Crystal record: WIrCoNi (Pmmm)

WIrCoNi was derived from NbRuCoNi (Pmmm; itself made from NbCo3 by substitution) by replacing Ru by Ir, then replacing Nb by W.

Method
The geometry is from PBEsol (VASP, 450 eV cutoff) under symmetry constraints. Values from the machine-learned potential SevenNet-l3i5 and LDA (GPAW) follow a separate relaxation.

Computing times, on virtual CPUs of a shared server
Method | k-points | One run
PBEsol (VASP) | 9×10×9 | not given
LDA (GPAW) | 9×10×9 | 2 min on 6 CPUs
TPSS (VASP) | 9×10×9 | not given
SevenNet-l3i5 | n/a | under 1 s on 1 CPU
One run is the wall time to compute the 4-atom cell from scratch, at fixed geometry with those k-points, plus any analysis of its bands, orbitals and charges, which differs between methods.

The density of states is a broadened average over interpolated bands, and can be 20% or more from the value at the Fermi level itself. The properties listed below are for a state with no moment on Co or Ni. The Fermi velocity is from interpolated bands, which at times puts it 10 to 20% too low.

Properties
Formation energy (eV/atom): PBEsol gives −0.124, SevenNet-l3i5 gives −0.121, LDA gives −0.150
Volume per atom (Å³): PBEsol gives 12.47, SevenNet-l3i5 gives 12.98, LDA gives 12.16
Bulk modulus (GPa): SevenNet-l3i5 gives 275
Density of states at E_F (states/eV per atom): PBEsol gives 0.73, LDA gives 0.71
Highest phonon at Γ (cm⁻¹): PBEsol gives 246, SevenNet-l3i5 gives 259
Mean Fermi velocity (10⁵ m/s): PBEsol gives 2.5, LDA gives 2.6

It has no band gap in PBEsol, and the states at the Fermi level are mainly Co d, W d and Ni d.

Stability
At 0 K, PBEsol finds no imaginary vibration at the zone centre, though SevenNet-l3i5 finds it unstable, with imaginary vibration in a supercell of 32 atoms (down to 56i cm⁻¹).

Structure
The crystal is orthorhombic (Pmmm). Its primitive cell in fractional coordinates:
a, b, c = 3.768, 3.634, 3.641 Å; α, β, γ = 90°, 90°, 90°
Co 0 0.5 0.5
Ni 0.5 0 0.5
W 0 0 0
Ir 0.5 0.5 0